Relaxed structures: CsNa4LiBi2

In CsNa4LiBi2, every Na atom was replaced by K, Ag, In or Hg. Each began in the structure of CsNa4LiBi2, and the atoms and the lattice relaxed within its symmetry.

CsNa4LiBi2 (P3m1), relaxed in r2SCAN (VASP):
{"group": "P3m1", "cell": {"a": 5.385, "c": 11.352}, "sites": [["Bi", "1a", 0, 0, 0.6288], ["Bi", "1b", "1/3", "2/3", 0.2133], ["Cs", "1a", 0, 0, 0.0023], ["Li", "1a", 0, 0, 0.3363], ["Na", "1b", "1/3", "2/3", 0.4779], ["Na", "1b", "1/3", "2/3", 0.7443], ["Na", "1c", "2/3", "1/3", 0.2465], ["Na", "1c", "2/3", "1/3", 0.6034]]}

CsK4LiBi2 (P3m1), unstable to distortion according to a learned potential, relaxed in PBEsol (GPAW):
{"group": "P3m1", "cell": {"a": 6.091, "c": 10.626}, "sites": [["Bi", "1a", 0, 0, 0.6246], ["Bi", "1b", "1/3", "2/3", 0.16], ["Cs", "1a", 0, 0, 0.9965], ["K", "1b", "1/3", "2/3", 0.4768], ["K", "1b", "1/3", "2/3", 0.8152], ["K", "1c", "2/3", "1/3", 0.2071], ["K", "1c", "2/3", "1/3", 0.62], ["Li", "1a", 0, 0, 0.3526]]}

CsLiAg4Bi2 (P3m1), unstable to distortion according to a learned potential, relaxed in PBEsol (GPAW):
{"group": "P3m1", "cell": {"a": 4.748, "c": 11.224}, "sites": [["Ag", "1b", "1/3", "2/3", 0.4696], ["Ag", "1b", "1/3", "2/3", 0.7144], ["Ag", "1c", "2/3", "1/3", 0.2896], ["Ag", "1c", "2/3", "1/3", 0.5421], ["Bi", "1a", 0, 0, 0.6497], ["Bi", "1b", "1/3", "2/3", 0.2237], ["Cs", "1a", 0, 0, 0.9917], ["Li", "1a", 0, 0, 0.3722]]}

CsLiIn4Bi2 (P3m1), unstable to distortion according to a learned potential, relaxed in PBEsol (GPAW):
{"group": "P3m1", "cell": {"a": 5.283, "c": 10.696}, "sites": [["Bi", "1a", 0, 0, 0.5712], ["Bi", "1b", "1/3", "2/3", 0.1986], ["Cs", "1a", 0, 0, 0.9531], ["In", "1b", "1/3", "2/3", 0.4696], ["In", "1b", "1/3", "2/3", 0.7388], ["In", "1c", "2/3", "1/3", 0.3428], ["In", "1c", "2/3", "1/3", 0.6833], ["Li", "1a", 0, 0, 0.2954]]}

CsLiHg4Bi2 (P3m1), unstable to distortion according to a learned potential, relaxed in PBEsol (GPAW):
{"group": "P3m1", "cell": {"a": 4.943, "c": 11.717}, "sites": [["Bi", "1a", 0, 0, 0.5722], ["Bi", "1b", "1/3", "2/3", 0.199], ["Cs", "1a", 0, 0, 0.9554], ["Hg", "1b", "1/3", "2/3", 0.4778], ["Hg", "1b", "1/3", "2/3", 0.7651], ["Hg", "1c", "2/3", "1/3", 0.2556], ["Hg", "1c", "2/3", "1/3", 0.6989], ["Li", "1a", 0, 0, 0.3287]]}

CsLiHg4Bi2 (P3m1), held on the lattice of CsNa4LiBi2, relaxed in r2SCAN (VASP):
{"group": "P3m1", "cell": {"a": 5.391, "c": 11.309}, "sites": [["Bi", "1a", 0, 0, 0.5974], ["Bi", "1b", "1/3", "2/3", 0.2239], ["Cs", "1a", 0, 0, 0.9731], ["Hg", "1b", "1/3", "2/3", 0.4932], ["Hg", "1b", "1/3", "2/3", 0.7761], ["Hg", "1c", "2/3", "1/3", 0.2666], ["Hg", "1c", "2/3", "1/3", 0.5832], ["Li", "1a", 0, 0, 0.3394]]}

CsLiHg4Bi2 (P3m1), held on the lattice of CsNa4LiBi2, relaxed in PBEsol (GPAW):
{"group": "P3m1", "cell": {"a": 5.381, "c": 11.028}, "sites": [["Bi", "1a", 0, 0, 0.603], ["Bi", "1b", "1/3", "2/3", 0.2267], ["Cs", "1a", 0, 0, 0.9768], ["Hg", "1b", "1/3", "2/3", 0.4965], ["Hg", "1b", "1/3", "2/3", 0.7757], ["Hg", "1c", "2/3", "1/3", 0.2743], ["Hg", "1c", "2/3", "1/3", 0.56], ["Li", "1a", 0, 0, 0.3398]]}
